Mg2Zn5O7 (Imm2)

The starting structure is that of ZnO (F-43m), with 2/7 of the Zn replaced by Mg in one ordered arrangement.

Method
We optimised the atoms and lattice with plane-wave HSE06 in VASP, keeping the symmetry. For comparison we relaxed it with r2SCAN (VASP), the machine-learned potential MACE-MPA-0 and PBEsol (VASP).

Computing times, on virtual CPUs of a shared Intel Xeon server
Method | k-points | One run
HSE06 (VASP) | 4×4×4 | 54 min on 16 CPUs
PBEsol (VASP) | 8×8×8 | 2.7 min on 6 CPUs
r2SCAN (VASP) | 8×8×8 | 3.6 min on 16 CPUs
mBJ (VASP) | 8×8×8 | 7 min on 6 CPUs
MACE-MPA-0 | n/a | under 1 s on 1 CPU
One run is the wall time to compute the 14-atom cell from scratch, at fixed geometry with those k-points, plus any analysis of its bands, orbitals and charges, which differs between methods. Semilocal runs correct the energies, forces and stresses of HSE06 (VASP) for a coarse k-mesh, and a single run's time leaves them out.

The HSE06 k-mesh is coarse, which can put its gap about 0.1 eV off.

Structure
Orthorhombic, Imm2 (No. 44), with a = 3.238 Å, b = 22.622 Å, c = 4.576 Å
O 4d (0, 0.4282, 0.749), 4d (0, 0.1439, 0.752), 4d (0, 0.2845, 0.749), 2a (0, 0, 0.749)
Mg 4d (0, 0.2142, 0.005)
Zn 4d (0, 0.0717, 0.997), 4d (0, 0.3564, 0.999), 2b (1/2, 0, 0.498)

Mg has 4 O at 1.97 Å; Zn has 4 O at 1.98 to 1.99 Å.

Stability
At 0 K, MACE-MPA-0 finds no imaginary vibration in a supercell of 56 atoms. In HSE06 another ordering, of space group Imm2, lies 3 meV/atom lower.

Properties
Property | Method and value
Band gap (eV) | HSE06 gives 2.81, r2SCAN gives 1.61, PBEsol gives 1.05
Formation energy (eV/atom) | HSE06 gives −1.886, r2SCAN gives −2.011, MACE-MPA-0 gives −1.906, PBEsol gives −1.828
Volume per atom (Å³) | HSE06 gives 11.97, r2SCAN gives 11.85, MACE-MPA-0 gives 12.36, PBEsol gives 11.85
Bulk modulus (GPa) | MACE-MPA-0 gives 126
Harmonic-mean electron mass (m_e) | r2SCAN gives 0.256, PBEsol gives 0.205
Harmonic-mean hole mass (m_e) | r2SCAN gives 0.79, PBEsol gives 0.65

In HSE06 the gap is direct; the valence edge is mainly O p and Zn d; the conduction edge is mainly Zn s and O s.